Relaxed structures: AgAlO2

In AgAlO2, one Al atom in 8 was replaced by Ga or Ge. All runs used one cell of 32 atoms, in which the atoms and the lattice relaxed.

AgAlO2 (Pna21), relaxed in N12 (VASP):
{"group": "Pna2_1", "cell": {"a": 5.377, "b": 6.909, "c": 5.384}, "sites": [["Ag", "4a", 0.0516, 0.8658, 0.4952], ["Al", "4a", 0.0636, 0.3756, 0.4967], ["O", "4a", 0.0311, 0.4316, 0.1824], ["O", "4a", 0.1242, 0.8251, 0.0609]]}

AgAlO2 (Pna21), relaxed in r2SCAN+rVV10 (our DFT code):
{"group": "Pna2_1", "cell": {"a": 5.354, "b": 6.952, "c": 5.409}, "sites": [["Ag", "4a", 0.0531, 0.8627, 0.4951], ["Al", "4a", 0.0663, 0.3755, 0.4968], ["O", "4a", 0.0318, 0.4323, 0.1825], ["O", "4a", 0.1174, 0.8285, 0.0608]]}

AgAlO2 (Pna21), relaxed in r2SCAN0 (our DFT code):
{"group": "Pna2_1", "cell": {"a": 5.399, "b": 6.952, "c": 5.366}, "sites": [["Ag", "4a", 0.0541, 0.1289, 0.0017], ["Al", "4a", 0.0608, 0.6247, 0.0042], ["O", "4a", 0.031, 0.5701, 0.3209], ["O", "4a", 0.1284, 0.1768, 0.4381]]}

Ga substituting for Al in AgAlO2 (Pna21), 1 in 8, relaxed in r2SCAN (our DFT code):
32
Lattice="-5.4123 0.01 -5.4382 5.4034 -0.0161 -5.4293 5.4245 -7.0013 0.0005" pbc="T T T"
O 6.076 -5.781 -8.456
O 3.378 -4.733 -8.482
Ag 2.436 -2.569 -8.158
Ag -0.31 -0.942 -8.16
Al 2.357 -6.133 -8.146
Al 5.063 -4.382 -8.102
O 2.513 -6.53 -6.441
O 7.972 -6.546 -6.432
O -0.211 -4.04 -6.424
O 5.231 -3.986 -6.397
O 2.118 -2.319 -5.803
O -0.679 -1.146 -5.802
O 4.766 -1.224 -5.739
Ag 0.313 -6.055 -5.385
Ag 5.735 -6.044 -5.408
Ag 3 -4.482 -5.412
Ag 8.378 -4.468 -5.405
Ga 0.348 -2.621 -5.413
Al 5.759 -2.641 -5.4
Al -2.38 -0.857 -5.427
Al 3.067 -0.881 -5.418
O 5.59 -3.028 -3.69
O -2.559 -0.465 -3.723
O 2.849 -0.489 -3.718
O 0.185 -2.98 -3.621
O 6.081 -5.783 -3.062
O 3.373 -4.724 -3.065
Al 2.368 -6.126 -2.702
Al 5.066 -4.386 -2.708
Ag 2.447 -2.568 -2.69
Ag -0.32 -0.906 -2.675
O 2.052 -2.293 -0.326

Ga substituting for Al in AgAlO2 (Pna21), 1 in 8, relaxed in PBEsol (our DFT code):
32
Lattice="-5.3747 0.0126 -5.4606 5.3661 -0.0191 -5.4521 5.3908 -6.936 0.0001" pbc="T T T"
O 5.972 -5.778 -8.497
O 3.298 -4.643 -8.533
Al 2.312 -6.076 -8.19
Ag 2.428 -2.49 -8.172
Ag -0.315 -0.996 -8.171
Al 4.998 -4.339 -8.149
O 2.493 -6.464 -6.478
O 7.904 -6.487 -6.466
O -0.228 -4.003 -6.453
O 5.18 -3.949 -6.437
O 2.164 -2.346 -5.84
O 4.792 -1.171 -5.767
O -0.609 -1.084 -5.833
Al -2.327 -0.844 -5.459
Ag 0.328 -5.941 -5.379
Ag 5.702 -5.922 -5.398
Ag 2.99 -4.497 -5.408
Ag 8.318 -4.485 -5.412
Ga 0.379 -2.594 -5.444
Al 5.754 -2.621 -5.431
Al 3.076 -0.874 -5.449
O 5.573 -3.003 -3.714
O -2.529 -0.46 -3.748
O 2.837 -0.49 -3.743
O 0.213 -2.947 -3.645
O 5.978 -5.778 -3.075
O 3.293 -4.636 -3.085
Al 2.319 -6.071 -2.72
Al 5 -4.344 -2.724
Ag 2.435 -2.489 -2.677
Ag -0.333 -0.957 -2.655
O 2.098 -2.313 -0.339

Ga substituting for Al in AgAlO2 (Pna21), 1 in 8, relaxed in N12 (VASP):
32
Lattice="-5.4068 0.0092 -5.4028 5.3958 -0.0154 -5.3921 5.4171 -6.9432 0.0014" pbc="T T T"
O 6.086 -5.717 -8.398
O 3.392 -4.706 -8.426
Al 2.358 -6.081 -8.095
Ag 2.448 -2.557 -8.104
Ag -0.303 -0.918 -8.114
Al 5.06 -4.344 -8.042
O 2.507 -6.471 -6.402
O 7.964 -6.492 -6.391
O -0.216 -4.018 -6.377
O 5.228 -3.957 -6.349
O 2.099 -2.292 -5.766
O -0.7 -1.142 -5.771
O 4.741 -1.229 -5.698
Ag 5.717 -6.008 -5.367
Ag 2.995 -4.437 -5.376
Ag 8.347 -4.424 -5.369
Ga 0.337 -2.601 -5.375
Al 5.748 -2.621 -5.358
Al 3.057 -0.874 -5.383
Al -2.387 -0.846 -5.395
Ag 0.301 -6.024 -5.347
O 5.583 -3.001 -3.66
O -2.56 -0.461 -3.703
O 2.842 -0.486 -3.696
O 0.181 -2.948 -3.587
O 6.091 -5.723 -3.043
O 3.388 -4.697 -3.048
Al 2.369 -6.075 -2.686
Al 5.064 -4.35 -2.688
Ag 2.454 -2.556 -2.668
Ag -0.315 -0.883 -2.648
O 2.031 -2.261 -0.324

Ga substituting for Al in AgAlO2 (Pna21), 1 in 8, relaxed in r2SCAN+rVV10 (our DFT code):
32
Lattice="-5.3768 0.0105 -5.4215 5.3672 -0.0168 -5.4122 5.3894 -6.9886 0.0007" pbc="T T T"
O 3.334 -4.714 -8.458
O 6.013 -5.785 -8.425
Al 2.333 -6.123 -8.123
Al 5.019 -4.374 -8.079
Ag 2.431 -2.553 -8.13
Ag -0.297 -0.959 -8.129
O 2.495 -6.519 -6.422
O 7.918 -6.535 -6.412
O -0.213 -4.028 -6.405
O 5.19 -3.975 -6.379
O 2.125 -2.325 -5.785
O -0.652 -1.131 -5.782
O 4.756 -1.209 -5.719
Ag 0.304 -6.027 -5.362
Ag 5.688 -6.017 -5.387
Ag 2.966 -4.486 -5.394
Ag 8.313 -4.472 -5.387
Ga 0.354 -2.616 -5.398
Al 5.73 -2.637 -5.386
Al -2.354 -0.854 -5.412
Al 3.056 -0.878 -5.403
O 5.557 -3.027 -3.681
O -2.542 -0.463 -3.713
O 2.833 -0.488 -3.707
O 0.191 -2.978 -3.612
O 6.019 -5.786 -3.05
O 3.33 -4.704 -3.057
Al 2.343 -6.116 -2.694
Al 5.023 -4.378 -2.702
Ag 2.442 -2.55 -2.679
Ag -0.312 -0.921 -2.665
O 2.06 -2.3 -0.327

Ga substituting for Al in AgAlO2 (Pna21), 1 in 8, relaxed in HSE06 (our DFT code):
32
Lattice="-5.4677 0.0062 -5.4267 5.4601 -0.0118 -5.4194 5.4755 -7.0043 0.0001" pbc="T T T"
O 6.178 -5.759 -8.45
O 3.451 -4.754 -8.469
Ag -0.323 -0.898 -8.155
Al 2.399 -6.132 -8.126
Al 5.133 -4.384 -8.083
Ag 2.445 -2.606 -8.149
O 2.537 -6.521 -6.414
O 8.051 -6.535 -6.407
O -0.209 -4.057 -6.401
O 5.292 -3.999 -6.373
O 2.098 -2.297 -5.793
O -0.729 -1.17 -5.799
O 4.774 -1.244 -5.737
Ag 0.319 -6.101 -5.389
Ag 5.798 -6.09 -5.41
Ag 3.048 -4.446 -5.413
Ag 8.476 -4.431 -5.404
Ga 0.33 -2.622 -5.398
Al 5.8 -2.637 -5.385
Al -2.425 -0.862 -5.411
Al 3.08 -0.881 -5.404
O 5.639 -3.016 -3.67
O -2.584 -0.479 -3.701
O 2.88 -0.498 -3.697
O 0.176 -2.971 -3.599
O 6.182 -5.762 -3.067
O 3.445 -4.747 -3.066
Al 2.408 -6.127 -2.694
Al 5.133 -4.391 -2.701
Ag 2.452 -2.605 -2.693
Ag -0.33 -0.867 -2.678
O 2.032 -2.274 -0.329

Ga substituting for Al in AgAlO2 (Pna21), 1 in 8, relaxed in r2SCAN0 (our DFT code):
32
Lattice="-5.4188 0.0072 -5.3817 5.4108 -0.0122 -5.3739 5.4272 -6.9804 0.0007" pbc="T T T"
O 6.118 -5.74 -8.378
O 3.416 -4.738 -8.4
Al 2.378 -6.111 -8.057
Ag 2.436 -2.602 -8.084
Ag -0.306 -0.894 -8.087
Al 5.087 -4.369 -8.015
O 2.514 -6.497 -6.357
O 7.982 -6.51 -6.349
O -0.207 -4.041 -6.344
O 5.243 -3.987 -6.315
O 2.082 -2.286 -5.746
O -0.719 -1.168 -5.749
O 4.737 -1.238 -5.689
Ag 5.734 -6.072 -5.366
Ag 3.003 -4.425 -5.371
Ag 8.388 -4.413 -5.363
Ga 0.327 -2.613 -5.353
Al -2.404 -0.858 -5.366
Al 3.053 -0.877 -5.358
Ag 0.305 -6.078 -5.345
Al 5.747 -2.629 -5.34
O -2.562 -0.479 -3.666
O 2.853 -0.498 -3.662
O 0.174 -2.962 -3.568
O 5.589 -3.004 -3.635
O 6.122 -5.743 -3.041
O 3.411 -4.73 -3.041
Al 2.387 -6.106 -2.671
Al 5.088 -4.375 -2.678
Ag 2.443 -2.598 -2.675
Ag -0.317 -0.865 -2.662
O 2.019 -2.268 -0.328

Ge substituting for Al in AgAlO2 (Pna21), 1 in 8, relaxed in r2SCAN (our DFT code):
32
Lattice="-5.4285 -0.0002 -5.4389 5.4209 -0.0029 -5.4314 5.4264 -7.0342 0.0018" pbc="T T T"
O 6.123 -5.78 -8.51
O 3.404 -4.772 -8.502
Ag 2.44 -2.603 -8.206
Ag -0.304 -0.886 -8.227
Al 2.377 -6.161 -8.133
Al 5.083 -4.416 -8.137
O 5.267 -3.976 -6.452
O 2.577 -6.565 -6.433
O 7.926 -6.585 -6.428
O -0.183 -4.008 -6.402
O 2.003 -2.308 -5.774
O 4.69 -1.275 -5.754
O -0.684 -1.243 -5.788
Ag 0.334 -6.19 -5.416
Ag 5.751 -6.05 -5.374
Ag 3.101 -4.51 -5.381
Ag 8.348 -4.478 -5.404
Ge 0.315 -2.646 -5.419
Al 5.747 -2.644 -5.413
Al -2.399 -0.871 -5.408
Al 3.018 -0.87 -5.407
O 0.157 -3.018 -3.711
O 5.589 -3.031 -3.699
O -2.515 -0.46 -3.709
O 2.823 -0.493 -3.709
O 6.116 -5.772 -3.01
O 3.397 -4.742 -3.004
Al 2.381 -6.155 -2.698
Al 5.09 -4.382 -2.709
Ag 2.46 -2.576 -2.65
Ag -0.321 -0.862 -2.637
O 2.02 -2.267 -0.309

Ge substituting for Al in AgAlO2 (Pna21), 1 in 8, relaxed in PBEsol (our DFT code):
32
Lattice="-5.3863 -0.0003 -5.4732 5.3748 -0.0034 -5.4616 5.3826 -6.9562 0.0034" pbc="T T T"
O 6.001 -5.764 -8.558
O 3.304 -4.666 -8.556
Ag -0.328 -0.929 -8.255
Al 2.316 -6.095 -8.192
Al 5 -4.36 -8.189
Ag 2.399 -2.514 -8.233
O 2.534 -6.488 -6.484
O 7.844 -6.508 -6.473
O 5.199 -3.937 -6.494
O -0.201 -3.981 -6.446
O 2.053 -2.336 -5.822
O -0.615 -1.177 -5.835
O 4.717 -1.213 -5.793
Ge 0.344 -2.621 -5.462
Al -2.348 -0.859 -5.452
Ag 0.361 -6.075 -5.415
Ag 5.731 -5.931 -5.376
Ag 3.104 -4.519 -5.38
Ag 8.313 -4.485 -5.407
Al 5.735 -2.622 -5.448
Al 3.026 -0.858 -5.449
O 0.177 -2.978 -3.739
O 5.564 -2.992 -3.724
O -2.483 -0.451 -3.745
O 2.812 -0.49 -3.743
O 5.994 -5.761 -3.038
O 3.3 -4.635 -3.032
Al 2.325 -6.085 -2.721
Al 5.011 -4.33 -2.732
Ag 2.414 -2.485 -2.64
Ag -0.351 -0.915 -2.632
O 2.071 -2.296 -0.318

Ge substituting for Al in AgAlO2 (Pna21), 1 in 8, relaxed in N12 (VASP):
32
Lattice="-5.4154 0.0004 -5.4052 5.4064 -0.0017 -5.3964 5.4123 -6.98 0.0036" pbc="T T T"
O 6.124 -5.717 -8.457
O 3.412 -4.747 -8.448
Ag 2.448 -2.587 -8.162
Ag -0.296 -0.861 -8.187
Al 2.376 -6.113 -8.085
Al 5.074 -4.378 -8.083
O 2.573 -6.509 -6.397
O 7.906 -6.537 -6.39
O -0.186 -3.986 -6.359
O 5.258 -3.946 -6.41
O -0.702 -1.242 -5.758
O 1.982 -2.283 -5.743
O 4.657 -1.283 -5.716
Ag 0.328 -6.164 -5.376
Ag 8.296 -4.438 -5.36
Ge 0.304 -2.627 -5.383
Al 5.727 -2.625 -5.374
Al -2.399 -0.858 -5.378
Al 3.001 -0.867 -5.376
Ag 5.727 -6.012 -5.331
Ag 3.103 -4.472 -5.338
O 0.151 -2.989 -3.681
O 5.574 -3.007 -3.672
O -2.511 -0.452 -3.692
O 2.807 -0.491 -3.691
O 6.118 -5.713 -2.989
O 3.404 -4.716 -2.982
Al 2.38 -6.106 -2.681
Al 5.081 -4.348 -2.687
Ag 2.473 -2.56 -2.623
Ag -0.315 -0.836 -2.607
O 1.996 -2.232 -0.307

Ge substituting for Al in AgAlO2 (Pna21), 1 in 8, relaxed in r2SCAN+rVV10 (our DFT code):
32
Lattice="-5.3891 -0.0006 -5.4303 5.3816 -0.0027 -5.4227 5.3867 -7.0118 0.0016" pbc="T T T"
O 6.056 -5.775 -8.498
O 3.357 -4.742 -8.489
Ag 2.423 -2.577 -8.185
Ag -0.3 -0.899 -8.205
Al 2.35 -6.141 -8.123
Al 5.036 -4.401 -8.124
O 7.863 -6.567 -6.42
O 2.556 -6.545 -6.427
O -0.185 -3.996 -6.394
O 5.226 -3.964 -6.442
O 2.012 -2.315 -5.766
O -0.658 -1.226 -5.781
O 4.679 -1.258 -5.746
Ag 0.33 -6.153 -5.405
Ag 5.703 -6.023 -5.362
Ag 3.068 -4.504 -5.369
Ag 8.293 -4.479 -5.392
Ge 0.322 -2.639 -5.412
Al 5.716 -2.638 -5.405
Al -2.372 -0.867 -5.402
Al 3.007 -0.866 -5.401
O 0.16 -3.011 -3.706
O 5.553 -3.022 -3.694
O -2.492 -0.455 -3.706
O 2.805 -0.49 -3.706
O 6.049 -5.767 -3.008
O 3.349 -4.712 -3
Al 2.354 -6.135 -2.695
Al 5.042 -4.367 -2.706
Ag 2.44 -2.552 -2.642
Ag -0.315 -0.879 -2.631
O 2.028 -2.275 -0.307

Ge substituting for Al in AgAlO2 (Pna21), 1 in 8, relaxed in HSE06 (our DFT code):
32
Lattice="-5.4749 0.0008 -5.433 5.4634 -0.0016 -5.4216 5.4707 -7.057 0.0052" pbc="T T T"
O 6.199 -5.781 -8.493
O 3.463 -4.81 -8.493
Ag 2.44 -2.649 -8.199
Ag -0.325 -0.86 -8.218
Al 2.41 -6.179 -8.117
Al 5.137 -4.433 -8.12
O 2.598 -6.585 -6.415
O 7.997 -6.591 -6.404
O -0.182 -4.018 -6.387
O 5.308 -3.994 -6.432
O 1.982 -2.286 -5.766
O -0.727 -1.272 -5.777
O 4.699 -1.288 -5.751
Ag 0.362 -6.23 -5.412
Ag 5.811 -6.096 -5.37
Ag 3.138 -4.503 -5.382
Ag 8.425 -4.463 -5.395
Ge 0.301 -2.65 -5.406
Al 5.772 -2.647 -5.403
Al -2.439 -0.879 -5.397
Al 3.029 -0.87 -5.397
O 0.157 -3.027 -3.7
O 5.622 -3.031 -3.686
O -2.553 -0.474 -3.695
O 2.85 -0.5 -3.694
O 6.2 -5.767 -3.007
O 3.457 -4.78 -3.003
Al 2.413 -6.173 -2.689
Al 5.146 -4.396 -2.702
Ag 2.476 -2.612 -2.648
Ag -0.346 -0.825 -2.643
O 2.001 -2.258 -0.313
